Relaxed structures: GaN

In GaN, one Ga atom in 16 was replaced by Al, Mn or In. All runs used one cell of 32 atoms, in which the atoms and the lattice relaxed.

GaN (P42/mnm), relaxed in HSE06:
{"group": "P4_2/mnm", "cell": {"a": 5.469, "c": 3.182}, "sites": [["Ga", "4g", 0.1791, 0.8209, 0], ["N", "4f", 0.1827, 0.1827, 0]]}

Al substituting for Ga in GaN (P42/mnm), 1 in 16, relaxed in HSE06:
{"group": "Imm2", "cell": {"a": 7.73, "b": 12.707, "c": 7.706}, "sites": [["Al", "2a", 0, 0, 0.1765], ["Ga", "2a", 0, 0, 0.8222], ["Ga", "2b", 0, 0.5, 0.1793], ["Ga", "2b", 0, 0.5, 0.8213], ["Ga", "4d", 0, 0.2495, 0.1793], ["Ga", "4d", 0, 0.2498, 0.8207], ["Ga", "8e", 0.1785, 0.1246, 0.4983], ["Ga", "8e", 0.1796, 0.3753, 0.501], ["N", "4c", 0.1802, 0, 0.0057], ["N", "4c", 0.1826, 0.5, 0.0002], ["N", "4d", 0, 0.1219, 0.3132], ["N", "4d", 0, 0.1246, 0.6823], ["N", "4d", 0, 0.3749, 0.318], ["N", "4d", 0, 0.375, 0.6831], ["N", "8e", 0.1832, 0.2502, 0.9997]]}

Al substituting for Ga in GaN (P42/mnm), 1 in 16, relaxed in PBEsol:
{"group": "Imm2", "cell": {"a": 7.733, "b": 12.713, "c": 7.709}, "sites": [["Al", "2a", 0, 0, 0.8231], ["Ga", "2a", 0, 0, 0.1781], ["Ga", "2b", 0, 0.5, 0.1791], ["Ga", "2b", 0, 0.5, 0.8205], ["Ga", "4d", 0, 0.2495, 0.8202], ["Ga", "4d", 0, 0.2499, 0.1796], ["Ga", "8e", 0.1788, 0.1247, 0.5016], ["Ga", "8e", 0.1798, 0.3753, 0.4992], ["N", "4c", 0.1802, 0, 0.9945], ["N", "4c", 0.1825, 0.5, 0.9999], ["N", "4d", 0, 0.1221, 0.6863], ["N", "4d", 0, 0.1247, 0.3178], ["N", "4d", 0, 0.375, 0.6819], ["N", "4d", 0, 0.375, 0.3173], ["N", "8e", 0.1829, 0.2502, 0.0003]]}

Al substituting for Ga in GaN (P42/mnm), 1 in 16, relaxed in r2SCAN:
{"group": "Imm2", "cell": {"a": 7.729, "b": 12.709, "c": 7.705}, "sites": [["Al", "2a", 0, 0, 0.8235], ["Ga", "2a", 0, 0, 0.1779], ["Ga", "2b", 0, 0.5, 0.1788], ["Ga", "2b", 0, 0.5, 0.8207], ["Ga", "4d", 0, 0.2495, 0.8205], ["Ga", "4d", 0, 0.2499, 0.1793], ["Ga", "8e", 0.1786, 0.1247, 0.5017], ["Ga", "8e", 0.1796, 0.3753, 0.4991], ["N", "4c", 0.1803, 0, 0.9942], ["N", "4c", 0.1828, 0.5, 0.9998], ["N", "4d", 0, 0.1219, 0.6869], ["N", "4d", 0, 0.1247, 0.3176], ["N", "4d", 0, 0.375, 0.6822], ["N", "4d", 0, 0.375, 0.3169], ["N", "8e", 0.1833, 0.2502, 0.0003]]}

Mn substituting for Ga in GaN (P42/mnm), 1 in 16, spin-polarized, relaxed in HSE06:
{"group": "Imm2", "cell": {"a": 7.707, "b": 12.766, "c": 7.767}, "sites": [["Ga", "2a", 0, 0, 0.1846], ["Ga", "2b", 0, 0.5, 0.1779], ["Ga", "2b", 0, 0.5, 0.8206], ["Ga", "4d", 0, 0.2502, 0.1779], ["Ga", "4d", 0, 0.2504, 0.8189], ["Ga", "8e", 0.1784, 0.1253, 0.5003], ["Ga", "8e", 0.1794, 0.374, 0.4995], ["Mn", "2a", 0, 0, 0.8309], ["N", "4c", 0.1813, 0, 0.0049], ["N", "4c", 0.1831, 0.5, 0.9991], ["N", "4d", 0, 0.1257, 0.3163], ["N", "4d", 0, 0.1275, 0.6803], ["N", "4d", 0, 0.3753, 0.3168], ["N", "4d", 0, 0.376, 0.6815], ["N", "8e", 0.1822, 0.2503, 0.9988]]}

Mn substituting for Ga in GaN (P42/mnm), 1 in 16, spin-polarized, relaxed in PBEsol:
{"group": "Imm2", "cell": {"a": 7.718, "b": 12.74, "c": 7.764}, "sites": [["Ga", "2a", 0, 0, 0.183], ["Ga", "2b", 0, 0.5, 0.1782], ["Ga", "2b", 0, 0.5, 0.8197], ["Ga", "4d", 0, 0.2494, 0.8193], ["Ga", "4d", 0, 0.2502, 0.1786], ["Ga", "8e", 0.1789, 0.1249, 0.4999], ["Ga", "8e", 0.1797, 0.3743, 0.4996], ["Mn", "2a", 0, 0, 0.8291], ["N", "4c", 0.1813, 0, 0.0043], ["N", "4c", 0.1823, 0.5, 0.9987], ["N", "4d", 0, 0.125, 0.6813], ["N", "4d", 0, 0.1256, 0.317], ["N", "4d", 0, 0.3752, 0.6814], ["N", "4d", 0, 0.3753, 0.3172], ["N", "8e", 0.1821, 0.2503, 0.9992]]}

Mn substituting for Ga in GaN (P42/mnm), 1 in 16, spin-polarized, relaxed in r2SCAN:
{"group": "Imm2", "cell": {"a": 7.707, "b": 12.765, "c": 7.765}, "sites": [["Ga", "2a", 0, 0, 0.1841], ["Ga", "2b", 0, 0.5, 0.178], ["Ga", "2b", 0, 0.5, 0.8204], ["Ga", "4d", 0, 0.2501, 0.8189], ["Ga", "4d", 0, 0.2502, 0.178], ["Ga", "8e", 0.1785, 0.1252, 0.5001], ["Ga", "8e", 0.1795, 0.374, 0.4995], ["Mn", "2a", 0, 0, 0.8306], ["N", "4c", 0.1819, 0, 0.0052], ["N", "4c", 0.1831, 0.5, 0.9991], ["N", "4d", 0, 0.1257, 0.3162], ["N", "4d", 0, 0.1271, 0.6807], ["N", "4d", 0, 0.3753, 0.3167], ["N", "4d", 0, 0.3759, 0.6817], ["N", "8e", 0.1824, 0.2503, 0.9988]]}

In substituting for Ga in GaN (P42/mnm), 1 in 16, relaxed in HSE06:
{"group": "Imm2", "cell": {"a": 7.753, "b": 12.816, "c": 7.816}, "sites": [["Ga", "2a", 0, 0, 0.1824], ["Ga", "2b", 0, 0.5, 0.1809], ["Ga", "2b", 0, 0.5, 0.8229], ["Ga", "4d", 0, 0.2508, 0.1782], ["Ga", "4d", 0, 0.2517, 0.8208], ["Ga", "8e", 0.1773, 0.3745, 0.5043], ["Ga", "8e", 0.1801, 0.127, 0.4945], ["In", "2a", 0, 0, 0.8149], ["N", "4c", 0.184, 0.5, 0.0017], ["N", "4c", 0.1906, 0, 0.0146], ["N", "4d", 0, 0.1258, 0.3145], ["N", "4d", 0, 0.1354, 0.67], ["N", "4d", 0, 0.3749, 0.319], ["N", "4d", 0, 0.3758, 0.6859], ["N", "8e", 0.1814, 0.2491, 0.9987]]}

In substituting for Ga in GaN (P42/mnm), 1 in 16, relaxed in PBEsol:
{"group": "Imm2", "cell": {"a": 7.755, "b": 12.82, "c": 7.819}, "sites": [["Ga", "2a", 0, 0, 0.1826], ["Ga", "2b", 0, 0.5, 0.1812], ["Ga", "2b", 0, 0.5, 0.8225], ["Ga", "4d", 0, 0.2508, 0.1785], ["Ga", "4d", 0, 0.2517, 0.8207], ["Ga", "8e", 0.1776, 0.3744, 0.5043], ["Ga", "8e", 0.1805, 0.1269, 0.4943], ["In", "2a", 0, 0, 0.8145], ["N", "4c", 0.1837, 0.5, 0.0016], ["N", "4c", 0.1905, 0, 0.0151], ["N", "4d", 0, 0.1258, 0.3147], ["N", "4d", 0, 0.1356, 0.6694], ["N", "4d", 0, 0.3749, 0.3193], ["N", "4d", 0, 0.3758, 0.6858], ["N", "8e", 0.1811, 0.2491, 0.9988]]}

In substituting for Ga in GaN (P42/mnm), 1 in 16, relaxed in r2SCAN:
{"group": "Imm2", "cell": {"a": 7.752, "b": 12.821, "c": 7.817}, "sites": [["Ga", "2a", 0, 0, 0.1825], ["Ga", "2b", 0, 0.5, 0.181], ["Ga", "2b", 0, 0.5, 0.8229], ["Ga", "4d", 0, 0.2508, 0.1782], ["Ga", "4d", 0, 0.2517, 0.8208], ["Ga", "8e", 0.1773, 0.3744, 0.5044], ["Ga", "8e", 0.1802, 0.127, 0.4942], ["In", "2a", 0, 0, 0.8145], ["N", "4c", 0.1842, 0.5, 0.0017], ["N", "4c", 0.191, 0, 0.0153], ["N", "4d", 0, 0.1258, 0.3142], ["N", "4d", 0, 0.1358, 0.6695], ["N", "4d", 0, 0.3749, 0.319], ["N", "4d", 0, 0.3758, 0.6862], ["N", "8e", 0.1814, 0.249, 0.9987]]}
